Tetragonal Nb5VSn2 from first principles

This crystal was modelled from V3Sn (Pm-3n) by replacing 83.3% of the V by Nb in an ordered pattern.

Method
Structure relaxed by PBE in the program Quantum ESPRESSO. Relaxed separately: the machine-learned potential PET-MAD-S 1.6 and AM05 (VASP).

Computing times, on virtual CPUs of a shared server
Method | k-points | One run
PBE (Quantum ESPRESSO) | 8×8×8 | 3.6 min on 8 CPUs
AM05 (VASP) | 8×8×8 | not given
PET-MAD-S 1.6 | n/a | under 1 s on 1 CPU
One run is the wall time to compute the 8-atom cell from scratch, at fixed geometry with those k-points, plus any analysis of its bands, orbitals and charges, which differs between methods.

The density of states is a broadened average over interpolated bands, and can be 20% or more from the value at the Fermi level itself. The orbitals' densities at the program's own Fermi level add up to more than the PBE density of states. Two such values in three are over 10% too low, and some by half.

Structure
{"space_group": "P-4m2 (No. 115)", "abc_angstrom": [5.263, 5.263, 5.275], "angles": [90, 90, 90], "sites": [["Nb", "4j", 0.2531, 0, 0.2458], ["Nb", "1b", 0.5, 0.5, 0], ["V", "1c", 0.5, 0.5, 0.5], ["Sn", "2g", 0, 0.5, 0.2574]]}

Stability
At 0 K, PET-MAD-S 1.6 finds no imaginary vibration in a supercell of 64 atoms. Its PBE energy of mixing from V3Sn and Nb3Sn in the Pm-3n structure is +22 meV/atom.

Properties
Formation energy (eV/atom): PBE gives −0.136, PET-MAD-S 1.6 gives −0.178, AM05 gives −0.186
Volume per atom (Å³): PBE gives 18.26, PET-MAD-S 1.6 gives 18.14, AM05 gives 17.78
Bulk modulus (GPa): PET-MAD-S 1.6 gives 138
Density of states within 0.4 eV of E_F (states/eV per atom): PBE gives 1.12, AM05 gives 1.10

It has no band gap in PBE, and the states at the Fermi level are mainly Nb d and V d.